Magnetic moments of Pb3CoRhO6 (C2/c)

The starting structure is that of Ca3RhFeO6 (R-3c), with Fe replaced by Co, and Ca replaced by Pb.

Method
VASP relaxed the atoms and the lattice in PBE+U, with PBE PAW potentials (O, Co, Rh_pv, Pb_d), a 520 eV cutoff, Gaussian smearing of 0.05 eV, U = 3.32 eV on Co d and 3×3×3 k-points along the computed cell's own vectors. r2SCAN was run once at that geometry, with no U, from the same starting spins. The spins are collinear and spin–orbit coupling is left out, so no moment has an orbital part. An atom's moment is the part within a sphere round it, so the atoms' moments needn't add up to the cell's. In a test, such moments on V to Ni lay typically 0.2 to 0.4 μB from measured ordered moments.

Computing times, on virtual CPUs of a shared Intel Xeon server
Method | k-points | Work | Runs | Total CPU time
PBE+U (VASP) | 3×3×3 | 1 cell of 22 atoms, relaxed | 40 | 22 h
r2SCAN (VASP) | 3×3×3 | 1 cell of 22 atoms, fixed geometry | 1 | 89 min
A total includes any relaxation, mostly from another method's geometry, and further runs for band edges, spin states, other properties or references, whose cells and meshes can differ.

In a metal, r2SCAN tends to overstate moments. The PBE+U formation energy is against the pure elements, each relaxed by the same method but with no U on Co. It includes the fitted corrections of Wang et al. (2021) that the Materials Project uses: −0.687 eV for each O and −1.638 eV for each Co. In a test on known compounds, such values lay typically 0.05 eV per atom from measured enthalpies, and over 0.18 in one case of ten. It doesn't show whether the crystal is stable against other compounds.

Structure
The crystal is monoclinic, C2/c (No. 15), with a = 8.751 Å, b = 9.773 Å, c = 7.691 Å, β = 93.5°. These and the sites are of the conventional cell, and the computed one has 22 atoms.

Element | Site | Position | Spin moment in PBE+U (μB) | Spin moment in r2SCAN (μB)
O | 8f | 0.0974, 0.3858, 0.0947 | −0.02 | 0.04
O | 8f | 0.2964, 0.1464, 0.2280 | 0.02 | 0.13
O | 8f | 0.4268, 0.3743, 0.0701 | 0.00 | 0.19
Co | 4e | 0, 0.7423, 1/4 | 2.59 | 2.71
Rh | 4c | 1/4, 1/4, 0 | −0.29 | 0.39
Pb | 8f | 0.1677, 0.4241, 0.4071 | 0.00 | 0.01
Pb | 4e | 0, 0.0792, 1/4 | 0.01 | 0.02

Results
Net spin moment of the 22-atom cell: PBE+U gives 4.80 μB, r2SCAN gives 8.00 μB
Formation energy: PBE+U gives −1.297 eV/atom
Volume: PBE+U gives 14.92 Å³ per atom

In PBE+U the state given has parallel spins, and no gap or one of under 0.1 eV. Its spins started with sizes of 4 μB on Co and 1 μB on Rh. The crystal was first relaxed from a start with parallel spins, and two other patterns of signs were then tried at that geometry. Both ended with much the same moments as the first. An order that wasn't tried may lie lower. While the symmetry was kept, the lowest of these states had partly filled d levels and no gap. So it was relaxed again with no symmetry, which lets the d orbitals fill otherwise. That lowered it by 78 meV per atom, and gave the structure and values here. The orders weren't compared again. Any distortions of under 0.02 Å were then averaged out. The crystal started in the space group R-3c and ended in C2/c. That change may belong to this one state at 0 K, and need not be seen in a sample. r2SCAN reached another spin state than PBE+U did.